Mn3Fe9O16 (Pmm2)

The starting structure is that of Mn9Zn3O16 (P-4m2), with Mn replaced by Fe, and Zn replaced by Mn.

VASP relaxed the atoms and the lattice in PBE+U, with PBE PAW potentials (O, Mn_pv, Fe_pv), a 520 eV cutoff, Gaussian smearing of 0.05 eV, U = 3.9 eV on Mn d, U = 5.3 eV on Fe d and 4×4×3 k-points along the computed cell's own vectors. r2SCAN was run once at that geometry, with no U, from the same starting spins. The spins are collinear and spin–orbit coupling is left out, so no moment has an orbital part. An atom's moment is the part within a sphere round it, so the atoms' moments needn't add up to the cell's. In a test, such moments on V to Ni lay typically 0.2 to 0.4 μB from measured ordered moments. In a test, a search of spin orders like the one below ended with antiparallel spins for three in four known antiferromagnets, and with parallel ones for seven in eight ferromagnets.

Computing times, on virtual CPUs of a shared Intel Xeon server
Method | k-points | Work | Runs | Total CPU time
PBE+U (VASP) | 4×4×3 | 1 cell of 28 atoms, relaxed | 6 | 6.2 h
r2SCAN (VASP) | 4×4×3 | 1 cell of 28 atoms, fixed geometry | 1 | 1.9 h
A total includes any relaxation, mostly from another method's geometry, and further runs for band edges, spin states, other properties or references, whose cells and meshes can differ.

The relaxed crystal lies within 0.1 Å of the higher symmetry P-4m2. In a test of crystals so near a higher symmetry, about one in twenty had stopped over 1 meV per atom short of its minimum. The PBE+U formation energy is against the pure elements, each relaxed by the same method but with no U on Mn or Fe. It includes the fitted corrections of Wang et al. (2021) that the Materials Project uses: −0.687 eV for each O, −1.668 eV for each Mn and −2.256 eV for each Fe. In a test on known compounds, such values lay typically 0.05 eV per atom from measured enthalpies, and over 0.18 in one case of ten. It doesn't show whether the crystal is stable against other compounds.

The crystal is orthorhombic, Pmm2 (No. 25), with a = 6.104 Å, b = 6.109 Å, c = 8.642 Å. These and the sites are of the conventional cell, and the computed one has 28 atoms.

Element | Site | Position | Spin moment in PBE+U (μB) | Spin moment in r2SCAN (μB)
O | 2e | 0.2237, 0, 0.8888 | 0.08 | 0.10
O | 2f | 0.2759, 1/2, 0.3894 | 0.09 | 0.10
O | 2h | 1/2, 0.2258, 0.1362 | −0.09 | −0.15
O | 2g | 0, 0.2762, 0.6404 | −0.08 | −0.10
O | 2e | 0.2769, 0, 0.3616 | 0.08 | 0.09
O | 2f | 0.2259, 1/2, 0.8654 | 0.08 | 0.02
O | 2g | 0, 0.2233, 0.1129 | −0.08 | −0.08
O | 2h | 1/2, 0.2761, 0.6122 | −0.08 | −0.09
Mn | 1a | 0, 0, 0.4987 | −4.56 | −4.40
Mn | 1b | 0, 1/2, 0.2485 | 4.56 | 4.39
Mn | 1c | 1/2, 0, 0.7485 | 4.56 | 4.39
Fe | 2e | 0.2485, 0, 0.1224 | −4.28 | −4.06
Fe | 2f | 0.2526, 1/2, 0.6250 | −4.28 | −4.08
Fe | 2h | 1/2, 0.2489, 0.3727 | 4.29 | 4.08
Fe | 2g | 0, 0.2523, 0.8743 | 4.29 | 4.06
Fe | 1d | 1/2, 1/2, 0.0018 | −3.72 | −3.80

Net spin moment of the 28-atom cell: PBE+U gives 1.00 μB, r2SCAN gives 0.46 μB
Formation energy: PBE+U gives −1.780 eV/atom
Volume: PBE+U gives 11.51 Å³ per atom

In PBE+U the state given has antiparallel spins that don't cancel, and a gap at the computed k-points. Its spins started with sizes of 5 μB on Mn and 5 μB on Fe. The crystal was first relaxed from a start with parallel spins, and two other patterns of signs were then tried at that geometry. The lower lay 71 meV per atom of Fe or Mn below the first state, so it was relaxed in its turn and is the one given. The first had parallel spins, with a net moment of 59.00 μB for this cell. An order that wasn't tried may lie lower. The relaxation kept the symmetry of the atoms and their starting spins. Any distortions of under 0.02 Å were then averaged out. The crystal started in the space group P-4m2 and ended in Pmm2. That change may belong to this one state at 0 K, and need not be seen in a sample. r2SCAN reached another spin state than PBE+U did.